Relaxed structures: Li2YO6I

Hydrostatic pressure was applied to Li2YO6I. The atoms and the lattice relaxed at each pressure.

Li2YO6I (R-3), relaxed in mBEEF (VASP):
{"group": "R-3", "cell": {"a": 5.12, "c": 15.217}, "sites": [["I", "3b", 0, 0, 0.5], ["Li", "6c", 0, 0, 0.1977], ["O", "18f", 0.0195, 0.3106, 0.5696], ["Y", "3a", 0, 0, 0]]}

Li2YO6I (R-3), at 4 GPa, relaxed in r2SCAN (our DFT code):
{"group": "R-3", "cell": {"a": 5.08, "c": 15.013}, "sites": [["I", "3b", 0, 0, 0.5], ["Li", "6c", 0, 0, 0.1987], ["O", "18f", 0.0163, 0.7058, 0.5706], ["Y", "3a", 0, 0, 0]]}

Li2YO6I (R-3), at 4 GPa, relaxed in PBEsol (our DFT code):
{"group": "R-3", "cell": {"a": 5.083, "c": 14.967}, "sites": [["I", "3b", 0, 0, 0.5], ["Li", "6c", 0, 0, 0.1985], ["O", "18f", 0.0176, 0.3128, 0.5711], ["Y", "3a", 0, 0, 0]]}

Li2YO6I (R-3), at 4 GPa, relaxed in mBEEF (VASP):
{"group": "R-3", "cell": {"a": 5.065, "c": 15.067}, "sites": [["I", "3b", 0, 0, 0.5], ["Li", "6c", 0, 0, 0.1973], ["O", "18f", 0.0156, 0.7054, 0.5701], ["Y", "3a", 0, 0, 0]]}

Li2YO6I (R-3), at 8 GPa, relaxed in r2SCAN (our DFT code):
{"group": "R-3", "cell": {"a": 5.028, "c": 14.888}, "sites": [["I", "3b", 0, 0, 0.5], ["Li", "6c", 0, 0, 0.1976], ["O", "18f", 0.0123, 0.3102, 0.571], ["Y", "3a", 0, 0, 0]]}

Li2YO6I (R-3), at 8 GPa, relaxed in PBEsol (our DFT code):
{"group": "R-3", "cell": {"a": 5.029, "c": 14.84}, "sites": [["I", "3b", 0, 0, 0.5], ["Li", "6c", 0, 0, 0.1974], ["O", "18f", 0.0133, 0.7008, 0.5715], ["Y", "3a", 0, 0, 0]]}

Li2YO6I (R-3), at 8 GPa, relaxed in mBEEF (VASP):
{"group": "R-3", "cell": {"a": 5.013, "c": 14.932}, "sites": [["I", "3b", 0, 0, 0.5], ["Li", "6c", 0, 0, 0.1965], ["O", "18f", 0.0116, 0.31, 0.5706], ["Y", "3a", 0, 0, 0]]}

Li2YO6I (R-3), at 12 GPa, relaxed in r2SCAN (our DFT code):
{"group": "R-3", "cell": {"a": 4.982, "c": 14.781}, "sites": [["I", "3b", 0, 0, 0.5], ["Li", "6c", 0, 0, 0.1963], ["O", "18f", 0.0088, 0.31, 0.5714], ["Y", "3a", 0, 0, 0]]}

Li2YO6I (R-3), at 12 GPa, relaxed in PBEsol (our DFT code):
{"group": "R-3", "cell": {"a": 4.98, "c": 14.736}, "sites": [["I", "3b", 0, 0, 0.5], ["Li", "6c", 0, 0, 0.1959], ["O", "18f", 0.0093, 0.3122, 0.5719], ["Y", "3a", 0, 0, 0]]}

Li2YO6I (R-3), at 12 GPa, relaxed in mBEEF (VASP):
{"group": "R-3", "cell": {"a": 4.973, "c": 14.797}, "sites": [["I", "3b", 0, 0, 0.5], ["Li", "6c", 0, 0, 0.1966], ["O", "18f", 0.0084, 0.3095, 0.571], ["Y", "3a", 0, 0, 0]]}

Li2YO6I (R-3), at 16 GPa, relaxed in r2SCAN (our DFT code):
{"group": "R-3", "cell": {"a": 4.939, "c": 14.684}, "sites": [["I", "3b", 0, 0, 0.5], ["Li", "6c", 0, 0, 0.1948], ["O", "18f", 0.0055, 0.3098, 0.5717], ["Y", "3a", 0, 0, 0]]}

Li2YO6I (R-3), at 16 GPa, relaxed in PBEsol (our DFT code):
{"group": "R-3", "cell": {"a": 4.934, "c": 14.642}, "sites": [["I", "3b", 0, 0, 0.5], ["Li", "6c", 0, 0, 0.1942], ["O", "18f", 0.0057, 0.3119, 0.5723], ["Y", "3a", 0, 0, 0]]}

Li2YO6I (R-3), at 16 GPa, relaxed in mBEEF (VASP):
{"group": "R-3", "cell": {"a": 4.934, "c": 14.688}, "sites": [["I", "3b", 0, 0, 0.5], ["Li", "6c", 0, 0, 0.1958], ["O", "18f", 0.0054, 0.6962, 0.5714], ["Y", "3a", 0, 0, 0]]}
